Relaxed structures: HfZr4In

In HfZr4In, a fraction x of the Hf atoms was replaced by Ti. Every composition used one cell of 12 atoms with 2 of these sites, and the atoms and the lattice relaxed.

HfZr4In (P2/m), relaxed in r2SCAN:
{"group": "P2/m", "cell": {"a": 4.458, "b": 4.413, "c": 7.245, "beta": 107.91}, "sites": [["Hf", "1a", 0, 0, 0], ["In", "1e", 0.5, 0.5, 0], ["Zr", "2m", 0.3357, 0, 0.6716], ["Zr", "2n", 0.1659, 0.5, 0.3313]]}

HfZr4In (P2/m), relaxed in PBEsol:
{"group": "P2/m", "cell": {"a": 4.396, "b": 4.363, "c": 7.145, "beta": 107.89}, "sites": [["Hf", "1a", 0, 0, 0], ["In", "1e", 0.5, 0.5, 0], ["Zr", "2m", 0.3357, 0, 0.6709], ["Zr", "2n", 0.1645, 0.5, 0.3302]]}

HfZr4In (P2/m), relaxed in r2SCAN+SOC:
{"group": "P2/m", "cell": {"a": 4.454, "b": 4.411, "c": 7.248, "beta": 107.89}, "sites": [["Hf", "1a", 0, 0, 0], ["In", "1e", 0.5, 0.5, 0], ["Zr", "2m", 0.3358, 0, 0.6718], ["Zr", "2n", 0.1659, 0.5, 0.3314]]}

HfZr4In (P2/m), relaxed in HSE06:
{"group": "P2/m", "cell": {"a": 4.475, "b": 4.411, "c": 7.243, "beta": 107.99}, "sites": [["Hf", "1a", 0, 0, 0], ["In", "1e", 0.5, 0.5, 0], ["Zr", "2m", 0.3351, 0, 0.6703], ["Zr", "2n", 0.167, 0.5, 0.3343]]}

HfZr4In (P2/m), relaxed in HISS:
{"group": "P2/m", "cell": {"a": 4.491, "b": 4.427, "c": 7.244, "beta": 108.02}, "sites": [["Hf", "1a", 0, 0, 0], ["In", "1e", 0.5, 0.5, 0], ["Zr", "2m", 0.3347, 0, 0.669], ["Zr", "2n", 0.1668, 0.5, 0.3345]]}

HfTiZr8In2 (C2/m), relaxed in PBEsol:
{"group": "C2/m", "cell": {"a": 8.736, "b": 8.686, "c": 7.101, "beta": 107.87}, "sites": [["Hf", "2b", 0, 0.5, 0], ["In", "4e", 0.25, 0.25, 0], ["Ti", "2a", 0, 0, 0], ["Zr", "4i", 0.1668, 0, 0.6747], ["Zr", "4i", 0.1698, 0.5, 0.671], ["Zr", "8j", 0.0818, 0.2478, 0.3282]]}

HfTiZr8In2 (C2/m), relaxed in r2SCAN+SOC:
{"group": "C2/m", "cell": {"a": 8.867, "b": 8.802, "c": 7.181, "beta": 107.97}, "sites": [["Hf", "2b", 0, 0.5, 0], ["In", "4e", 0.25, 0.25, 0], ["Ti", "2a", 0, 0, 0], ["Zr", "4i", 0.167, 0, 0.6752], ["Zr", "4i", 0.1697, 0.5, 0.6718], ["Zr", "8j", 0.0821, 0.248, 0.3289]]}

HfTiZr8In2 (C2/m), relaxed in HSE06:
{"group": "C2/m", "cell": {"a": 8.914, "b": 8.813, "c": 7.152, "beta": 108.14}, "sites": [["Hf", "2b", 0, 0.5, 0], ["In", "4e", 0.25, 0.25, 0], ["Ti", "2a", 0, 0, 0], ["Zr", "4i", 0.1669, 0, 0.6746], ["Zr", "4i", 0.1691, 0.5, 0.6704], ["Zr", "8j", 0.0827, 0.2469, 0.331]]}

HfTiZr8In2 (C2/m), relaxed in HISS:
{"group": "C2/m", "cell": {"a": 8.979, "b": 8.873, "c": 7.122, "beta": 108.31}, "sites": [["Hf", "2b", 0, 0.5, 0], ["In", "4e", 0.25, 0.25, 0], ["Ti", "2a", 0, 0, 0], ["Zr", "4i", 0.1669, 0.5, 0.6686], ["Zr", "4i", 0.1684, 0, 0.6729], ["Zr", "8j", 0.0832, 0.2465, 0.3328]]}

TiZr4In (P2/m), relaxed in r2SCAN:
{"group": "P2/m", "cell": {"a": 4.406, "b": 4.384, "c": 7.134, "beta": 107.98}, "sites": [["In", "1e", 0.5, 0.5, 0], ["Ti", "1a", 0, 0, 0], ["Zr", "2m", 0.3378, 0, 0.6757], ["Zr", "2n", 0.1637, 0.5, 0.3272]]}

TiZr4In (P2/m), relaxed in PBEsol:
{"group": "P2/m", "cell": {"a": 4.332, "b": 4.318, "c": 7.069, "beta": 107.84}, "sites": [["In", "1e", 0.5, 0.5, 0], ["Ti", "1a", 0, 0, 0], ["Zr", "2m", 0.3375, 0, 0.6752], ["Zr", "2n", 0.1633, 0.5, 0.3264]]}

TiZr4In (P2/m), relaxed in r2SCAN+SOC:
{"group": "P2/m", "cell": {"a": 4.408, "b": 4.385, "c": 7.126, "beta": 108.0}, "sites": [["In", "1e", 0.5, 0.5, 0], ["Ti", "1a", 0, 0, 0], ["Zr", "2m", 0.3377, 0, 0.6755], ["Zr", "2n", 0.1636, 0.5, 0.327]]}

TiZr4In (started in P2/m), relaxed in HSE06:
{"group": "Cmmm", "cell": {"a": 4.433, "b": 13.448, "c": 4.394}, "sites": [["In", "2c", 0, 0.5, 0.5], ["Ti", "2a", 0, 0, 0], ["Zr", "4i", 0, 0.3376, 0], ["Zr", "4j", 0, 0.1642, 0.5]]}

TiZr4In (P2/m), relaxed in HISS:
{"group": "P2/m", "cell": {"a": 4.509, "b": 4.46, "c": 6.979, "beta": 108.82}, "sites": [["In", "1e", 0.5, 0.5, 0], ["Ti", "1a", 0, 0, 0], ["Zr", "2m", 0.3361, 0, 0.6717], ["Zr", "2n", 0.1658, 0.5, 0.3319]]}
